Relaxed structures: Al2BAs3

A uniaxial stress strained Al2BAs3 along [0001]. Positive strain is tensile. Indices refer to the conventional cell of the ordered crystal (P3m1). On the cubic axes of the simpler crystal in which B and Al aren't told apart, [0001] is of the type <111>. The atoms and the rest of the lattice relaxed, so that the only stress is the imposed one.

Al2BAs3 (P3m1), relaxed in LDA (GPAW):
{"group": "P3m1", "cell": {"a": 3.77, "c": 9.427}, "sites": [["Al", "1b", "1/3", "2/3", 0.9899], ["Al", "1c", "2/3", "1/3", 0.3458], ["As", "1a", 0, 0, 0.8904], ["As", "1b", "1/3", "2/3", 0.2463], ["As", "1c", "2/3", "1/3", 0.6052], ["B", "1a", 0, 0, 0.6723]]}

Al2BAs3 (P3m1), relaxed in N12 (VASP):
{"group": "P3m1", "cell": {"a": 3.771, "c": 9.42}, "sites": [["Al", "1b", "1/3", "2/3", 0.9901], ["Al", "1c", "2/3", "1/3", 0.3452], ["As", "1a", 0, 0, 0.8915], ["As", "1b", "1/3", "2/3", 0.2464], ["As", "1c", "2/3", "1/3", 0.6045], ["B", "1a", 0, 0, 0.6722]]}

Al2BAs3 (P3m1), relaxed in MS2 (GPAW):
{"group": "P3m1", "cell": {"a": 3.807, "c": 9.488}, "sites": [["Al", "1b", "1/3", "2/3", 0.9893], ["Al", "1c", "2/3", "1/3", 0.3451], ["As", "1a", 0, 0, 0.8912], ["As", "1b", "1/3", "2/3", 0.2465], ["As", "1c", "2/3", "1/3", 0.605], ["B", "1a", 0, 0, 0.6729]]}

Al2BAs3 (P3m1), -1% uniaxial strain along [0001], relaxed in r2SCAN (VASP):
{"group": "P3m1", "cell": {"a": 3.822, "c": 9.385}, "sites": [["Al", "1b", "1/3", "2/3", 0.9894], ["Al", "1c", "2/3", "1/3", 0.3437], ["As", "1a", 0, 0, 0.893], ["As", "1b", "1/3", "2/3", 0.2474], ["As", "1c", "2/3", "1/3", 0.604], ["B", "1a", 0, 0, 0.6726]]}

Al2BAs3 (P3m1), -1% uniaxial strain along [0001], relaxed in PBEsol (Quantum ESPRESSO):
{"group": "P3m1", "cell": {"a": 3.81, "c": 9.405}, "sites": [["Al", "1b", "1/3", "2/3", 0.9896], ["Al", "1c", "2/3", "1/3", 0.345], ["As", "1a", 0, 0, 0.8914], ["As", "1b", "1/3", "2/3", 0.2471], ["As", "1c", "2/3", "1/3", 0.6052], ["B", "1a", 0, 0, 0.6717]]}

Al2BAs3 (P3m1), -1% uniaxial strain along [0001], relaxed in LDA (GPAW):
{"group": "P3m1", "cell": {"a": 3.779, "c": 9.333}, "sites": [["Al", "1b", "1/3", "2/3", 0.9896], ["Al", "1c", "2/3", "1/3", 0.3451], ["As", "1a", 0, 0, 0.8912], ["As", "1b", "1/3", "2/3", 0.247], ["As", "1c", "2/3", "1/3", 0.6053], ["B", "1a", 0, 0, 0.6718]]}

Al2BAs3 (P3m1), -1% uniaxial strain along [0001], relaxed in N12 (VASP):
{"group": "P3m1", "cell": {"a": 3.78, "c": 9.326}, "sites": [["Al", "1b", "1/3", "2/3", 0.9897], ["Al", "1c", "2/3", "1/3", 0.3445], ["As", "1a", 0, 0, 0.8923], ["As", "1b", "1/3", "2/3", 0.2471], ["As", "1c", "2/3", "1/3", 0.6046], ["B", "1a", 0, 0, 0.6718]]}

Al2BAs3 (P3m1), -1% uniaxial strain along [0001], relaxed in MS2 (GPAW):
{"group": "P3m1", "cell": {"a": 3.816, "c": 9.394}, "sites": [["Al", "1b", "1/3", "2/3", 0.989], ["Al", "1c", "2/3", "1/3", 0.3445], ["As", "1a", 0, 0, 0.8919], ["As", "1b", "1/3", "2/3", 0.2471], ["As", "1c", "2/3", "1/3", 0.605], ["B", "1a", 0, 0, 0.6724]]}

Al2BAs3 (P3m1), -0.5% uniaxial strain along [0001], relaxed in r2SCAN (VASP):
{"group": "P3m1", "cell": {"a": 3.818, "c": 9.433}, "sites": [["Al", "1b", "1/3", "2/3", 0.9896], ["Al", "1c", "2/3", "1/3", 0.344], ["As", "1a", 0, 0, 0.8926], ["As", "1b", "1/3", "2/3", 0.247], ["As", "1c", "2/3", "1/3", 0.604], ["B", "1a", 0, 0, 0.6728]]}

Al2BAs3 (P3m1), -0.5% uniaxial strain along [0001], relaxed in PBEsol (Quantum ESPRESSO):
{"group": "P3m1", "cell": {"a": 3.805, "c": 9.452}, "sites": [["Al", "1b", "1/3", "2/3", 0.9897], ["Al", "1c", "2/3", "1/3", 0.3454], ["As", "1a", 0, 0, 0.8911], ["As", "1b", "1/3", "2/3", 0.2467], ["As", "1c", "2/3", "1/3", 0.6051], ["B", "1a", 0, 0, 0.672]]}

Al2BAs3 (P3m1), -0.5% uniaxial strain along [0001], relaxed in LDA (GPAW):
{"group": "P3m1", "cell": {"a": 3.774, "c": 9.38}, "sites": [["Al", "1b", "1/3", "2/3", 0.9897], ["Al", "1c", "2/3", "1/3", 0.3455], ["As", "1a", 0, 0, 0.8908], ["As", "1b", "1/3", "2/3", 0.2467], ["As", "1c", "2/3", "1/3", 0.6053], ["B", "1a", 0, 0, 0.672]]}

Al2BAs3 (P3m1), -0.5% uniaxial strain along [0001], relaxed in N12 (VASP):
{"group": "P3m1", "cell": {"a": 3.775, "c": 9.373}, "sites": [["Al", "1b", "1/3", "2/3", 0.9899], ["Al", "1c", "2/3", "1/3", 0.3449], ["As", "1a", 0, 0, 0.8919], ["As", "1b", "1/3", "2/3", 0.2468], ["As", "1c", "2/3", "1/3", 0.6046], ["B", "1a", 0, 0, 0.672]]}

Al2BAs3 (P3m1), -0.5% uniaxial strain along [0001], relaxed in MS2 (GPAW):
{"group": "P3m1", "cell": {"a": 3.811, "c": 9.441}, "sites": [["Al", "1b", "1/3", "2/3", 0.9892], ["Al", "1c", "2/3", "1/3", 0.3448], ["As", "1a", 0, 0, 0.8916], ["As", "1b", "1/3", "2/3", 0.2468], ["As", "1c", "2/3", "1/3", 0.605], ["B", "1a", 0, 0, 0.6727]]}

Al2BAs3 (P3m1), +0.5% uniaxial strain along [0001], relaxed in r2SCAN (VASP):
{"group": "P3m1", "cell": {"a": 3.809, "c": 9.527}, "sites": [["Al", "1b", "1/3", "2/3", 0.9898], ["Al", "1c", "2/3", "1/3", 0.3446], ["As", "1a", 0, 0, 0.8919], ["As", "1b", "1/3", "2/3", 0.2464], ["As", "1c", "2/3", "1/3", 0.6039], ["B", "1a", 0, 0, 0.6733]]}

Al2BAs3 (P3m1), +0.5% uniaxial strain along [0001], relaxed in PBEsol (Quantum ESPRESSO):
{"group": "P3m1", "cell": {"a": 3.796, "c": 9.547}, "sites": [["Al", "1b", "1/3", "2/3", 0.9901], ["Al", "1c", "2/3", "1/3", 0.346], ["As", "1a", 0, 0, 0.8903], ["As", "1b", "1/3", "2/3", 0.2461], ["As", "1c", "2/3", "1/3", 0.6051], ["B", "1a", 0, 0, 0.6725]]}

Al2BAs3 (P3m1), +0.5% uniaxial strain along [0001], relaxed in LDA (GPAW):
{"group": "P3m1", "cell": {"a": 3.765, "c": 9.474}, "sites": [["Al", "1b", "1/3", "2/3", 0.9901], ["Al", "1c", "2/3", "1/3", 0.3461], ["As", "1a", 0, 0, 0.8901], ["As", "1b", "1/3", "2/3", 0.246], ["As", "1c", "2/3", "1/3", 0.6052], ["B", "1a", 0, 0, 0.6725]]}

Al2BAs3 (P3m1), +0.5% uniaxial strain along [0001], relaxed in N12 (VASP):
{"group": "P3m1", "cell": {"a": 3.766, "c": 9.467}, "sites": [["Al", "1b", "1/3", "2/3", 0.9902], ["Al", "1c", "2/3", "1/3", 0.3455], ["As", "1a", 0, 0, 0.8911], ["As", "1b", "1/3", "2/3", 0.2461], ["As", "1c", "2/3", "1/3", 0.6045], ["B", "1a", 0, 0, 0.6725]]}

Al2BAs3 (P3m1), +0.5% uniaxial strain along [0001], relaxed in MS2 (GPAW):
{"group": "P3m1", "cell": {"a": 3.802, "c": 9.536}, "sites": [["Al", "1b", "1/3", "2/3", 0.9895], ["Al", "1c", "2/3", "1/3", 0.3454], ["As", "1a", 0, 0, 0.8908], ["As", "1b", "1/3", "2/3", 0.2462], ["As", "1c", "2/3", "1/3", 0.6049], ["B", "1a", 0, 0, 0.6731]]}

Al2BAs3 (P3m1), +1% uniaxial strain along [0001], relaxed in r2SCAN (VASP):
{"group": "P3m1", "cell": {"a": 3.806, "c": 9.575}, "sites": [["Al", "1b", "1/3", "2/3", 0.99], ["Al", "1c", "2/3", "1/3", 0.3449], ["As", "1a", 0, 0, 0.8916], ["As", "1b", "1/3", "2/3", 0.2461], ["As", "1c", "2/3", "1/3", 0.6039], ["B", "1a", 0, 0, 0.6735]]}

Al2BAs3 (P3m1), +1% uniaxial strain along [0001], relaxed in PBEsol (Quantum ESPRESSO):
{"group": "P3m1", "cell": {"a": 3.792, "c": 9.595}, "sites": [["Al", "1b", "1/3", "2/3", 0.9902], ["Al", "1c", "2/3", "1/3", 0.3463], ["As", "1a", 0, 0, 0.89], ["As", "1b", "1/3", "2/3", 0.2458], ["As", "1c", "2/3", "1/3", 0.605], ["B", "1a", 0, 0, 0.6727]]}

Al2BAs3 (P3m1), +1% uniaxial strain along [0001], relaxed in LDA (GPAW):
{"group": "P3m1", "cell": {"a": 3.761, "c": 9.521}, "sites": [["Al", "1b", "1/3", "2/3", 0.9902], ["Al", "1c", "2/3", "1/3", 0.3464], ["As", "1a", 0, 0, 0.8897], ["As", "1b", "1/3", "2/3", 0.2457], ["As", "1c", "2/3", "1/3", 0.6052], ["B", "1a", 0, 0, 0.6728]]}

Al2BAs3 (P3m1), +1% uniaxial strain along [0001], relaxed in N12 (VASP):
{"group": "P3m1", "cell": {"a": 3.762, "c": 9.514}, "sites": [["Al", "1b", "1/3", "2/3", 0.9904], ["Al", "1c", "2/3", "1/3", 0.3458], ["As", "1a", 0, 0, 0.8908], ["As", "1b", "1/3", "2/3", 0.2459], ["As", "1c", "2/3", "1/3", 0.6045], ["B", "1a", 0, 0, 0.6727]]}

Al2BAs3 (P3m1), +1% uniaxial strain along [0001], relaxed in MS2 (GPAW):
{"group": "P3m1", "cell": {"a": 3.798, "c": 9.583}, "sites": [["Al", "1b", "1/3", "2/3", 0.9896], ["Al", "1c", "2/3", "1/3", 0.3457], ["As", "1a", 0, 0, 0.8905], ["As", "1b", "1/3", "2/3", 0.2459], ["As", "1c", "2/3", "1/3", 0.6049], ["B", "1a", 0, 0, 0.6734]]}

Al2BAs3 (P3m1), +1% uniaxial strain along [0001], other dimensions held, relaxed in r2SCAN (VASP):
{"group": "P3m1", "cell": {"a": 3.814, "c": 9.575}, "sites": [["Al", "1b", "1/3", "2/3", 0.9898], ["Al", "1c", "2/3", "1/3", 0.3447], ["As", "1a", 0, 0, 0.8917], ["As", "1b", "1/3", "2/3", 0.2462], ["As", "1c", "2/3", "1/3", 0.6039], ["B", "1a", 0, 0, 0.6736]]}

Al2BAs3 (P3m1), +1% uniaxial strain along [0001], other dimensions held, relaxed in PBEsol (Quantum ESPRESSO):
{"group": "P3m1", "cell": {"a": 3.801, "c": 9.595}, "sites": [["Al", "1b", "1/3", "2/3", 0.99], ["Al", "1c", "2/3", "1/3", 0.3461], ["As", "1a", 0, 0, 0.8902], ["As", "1b", "1/3", "2/3", 0.2459], ["As", "1c", "2/3", "1/3", 0.605], ["B", "1a", 0, 0, 0.6728]]}

Al2BAs3 (P3m1), +1% uniaxial strain along [0001], other dimensions held, relaxed in LDA (GPAW):
{"group": "P3m1", "cell": {"a": 3.77, "c": 9.521}, "sites": [["Al", "1b", "1/3", "2/3", 0.99], ["Al", "1c", "2/3", "1/3", 0.3462], ["As", "1a", 0, 0, 0.8899], ["As", "1b", "1/3", "2/3", 0.2458], ["As", "1c", "2/3", "1/3", 0.6052], ["B", "1a", 0, 0, 0.6728]]}

Al2BAs3 (P3m1), +1% uniaxial strain along [0001], other dimensions held, relaxed in N12 (VASP):
{"group": "P3m1", "cell": {"a": 3.771, "c": 9.514}, "sites": [["Al", "1b", "1/3", "2/3", 0.9902], ["Al", "1c", "2/3", "1/3", 0.3456], ["As", "1a", 0, 0, 0.891], ["As", "1b", "1/3", "2/3", 0.246], ["As", "1c", "2/3", "1/3", 0.6045], ["B", "1a", 0, 0, 0.6728]]}

Al2BAs3 (P3m1), +1% uniaxial strain along [0001], other dimensions held, relaxed in MS2 (GPAW):
{"group": "P3m1", "cell": {"a": 3.807, "c": 9.583}, "sites": [["Al", "1b", "1/3", "2/3", 0.9895], ["Al", "1c", "2/3", "1/3", 0.3455], ["As", "1a", 0, 0, 0.8907], ["As", "1b", "1/3", "2/3", 0.246], ["As", "1c", "2/3", "1/3", 0.6049], ["B", "1a", 0, 0, 0.6734]]}
